Monoclinic Ca2MnBr6 from first principles

The starting structure is a calculated one from the Alexandria database (agm005586071).

Method
r2SCAN+rVV10: meta-GGA DFT (our DFT code), gave the structure
HSE06: hybrid DFT (our DFT code), at the r2SCAN+rVV10 geometry
rVV10: plane-wave DFT (our DFT code), relaxed for itself

Computing times, on virtual CPUs of a shared AMD EPYC server
Method | k-points | One run
r2SCAN+rVV10 (our DFT code) | 7×7×3 | 1.8 min on 2 CPUs
r2SCAN+rVV10 (VASP) | 7×7×3 | not given
rVV10 (our DFT code) | 7×7×3 | 2.2 min on 1 CPU
SCAN (VASP) | 7×7×3 | not given
HSE12s (our DFT code) | 4×4×2 | 1.8 min on 2 CPUs
HSE06 (our DFT code) | 4×4×2 | 1.9 min on 2 CPUs
PBEsol+DMFT (w2dynamics) | 8×8×4 | not given
One run is the wall time to compute the 9-atom cell from scratch, at fixed geometry with those k-points, plus any analysis of its bands, orbitals and charges, which differs between methods. Semilocal runs correct the energies, forces and stresses of HSE12s (our DFT code) and HSE06 (our DFT code) for a coarse k-mesh, and a single run's time leaves them out. DMFT's k-points and times are for primitive cells, which can have fewer atoms, and one run covers its bands and all the iterations of its loop.

The formation energy's elemental references include the Br2 molecule and antiferromagnetic fcc Mn. The HSE06 k-mesh is coarse, which can put its gap about 0.05 eV off. Bulk Ca2MnBr6 was computed with parallel spins. At its relaxed geometry under rVV10, the lower of two antiparallel starts ends within 15 meV per magnetic atom, so the true order is left open.

Properties
Band gap (eV): r2SCAN+rVV10 gives 3.08, HSE06 gives 4.60, rVV10 gives 1.78
Formation energy (eV/atom): r2SCAN+rVV10 gives −2.139, rVV10 gives −1.885
Spin moment per atom (μB): r2SCAN+rVV10 gives 0.56, HSE06 gives 0.56, rVV10 gives 0.56
Volume per atom (Å³): r2SCAN+rVV10 gives 30.33, rVV10 gives 30.44
Bulk modulus (GPa): rVV10 gives 19
Shear modulus (GPa): rVV10 gives 9

In r2SCAN+rVV10 the valence edge is mainly Br p and Mn d; the conduction edge is mainly Mn d. Dynamical mean-field theory (PBEsol+DMFT in w2dynamics; U = 6.8 eV and J = 0.76 eV on Mn d; a static U of 3 eV on Br p) describes the paramagnet at 600 K. Such results depend on U and J, and a gap is typically 0.6 eV off. The paramagnet is an insulator, whose states are 35% Mn d just below the gap and 2% just above. It has a gap of about 4.5 eV and unscreened d moments of up to 4.9 μB.

Stability
At 0 K, rVV10 finds no imaginary vibration at the zone centre.

Structure
data_Ca2MnBr6
_symmetry_space_group_name_H-M 'C2/m'
_symmetry_Int_Tables_number 12
_cell_length_a 14.421
_cell_length_b 4.08
_cell_length_c 9.496
_cell_angle_alpha 90
_cell_angle_beta 102.31
_cell_angle_gamma 90
loop_
_atom_site_label
_atom_site_fract_x
_atom_site_fract_y
_atom_site_fract_z
Ca1 0.666 0 0.3255
Mn1 0 0 0
Br1 0.0226 0 0.2877
Br2 0.309 0 0.3637
Br3 0.629 0 0.016